Triclinic Hg2Mg3ZnSe6 from first principles

Hg2Mg3ZnSe6 was modelled from HgZn2Se3 (Imm2; itself made from ZnSe by substitution) by replacing 75% of the Zn by Mg in an ordered pattern.

Method
Structure relaxed by PBEsol in the program VASP. Also run on that structure: the hybrid HSE06@PBE (GPAW). Relaxed separately: the machine-learned potential MACE-MPA-0.

Computing times, on virtual CPUs of a shared server
Method | k-points | One run
PBEsol (VASP) | 5×5×4 | not given
HSE06@PBE (GPAW) | 3×3×2 | 3.1 min on 6 CPUs
MACE-MPA-0 | n/a | under 1 s on 1 CPU
One run is the wall time to compute the 12-atom cell from scratch, at fixed geometry with those k-points, plus any analysis of its bands, orbitals and charges, which differs between methods.

Spin-orbit coupling is left out of the properties listed below, though the crystal holds Hg.

Structure
data_Hg2Mg3ZnSe6
_symmetry_space_group_name_H-M 'P1'
_symmetry_Int_Tables_number 1
_cell_length_a 7.28
_cell_length_b 7.281
_cell_length_c 7.283
_cell_angle_alpha 70.99
_cell_angle_beta 80.63
_cell_angle_gamma 60.04
loop_
_atom_site_label
_atom_site_fract_x
_atom_site_fract_y
_atom_site_fract_z
Mg1 0.666 0.1661 0.4983
Zn1 0.6639 0.668 0.0007
Mg2 0.3342 0.3328 0.9974
Mg3 0.342 0.826 0.4997
Se1 0.6579 0.7965 0.6435
Se2 0.6568 0.3136 0.1239
Se3 0.9877 0.6213 0.1146
Se4 0.0037 0.1147 0.6172
Se5 0.341 0.4564 0.6267
Se6 0.3541 0.9485 0.1258
Hg1 0.9999 0.002 0.0026
Hg2 0.9928 0.5041 0.4997

Properties
Method | Band gap (eV) | Formation energy (eV/atom) | Volume per atom (Å³) | Bulk modulus (GPa)
PBEsol | 0.93 | −0.771 | 26.35 | n/a
HSE06@PBE | 1.87 | n/a | n/a | n/a
MACE-MPA-0 | n/a | −0.808 | 27.75 | 44

In PBEsol the gap is direct in this ordered cell; the valence edge is mainly Se p; the conduction edge is mainly Se s and Hg s.

Stability
At 0 K, MACE-MPA-0 finds no imaginary vibration at the zone centre. Its PBEsol energy of mixing from HgZn2Se3 and HgMg2Se3 in the Imm2 structure is +4 meV/atom.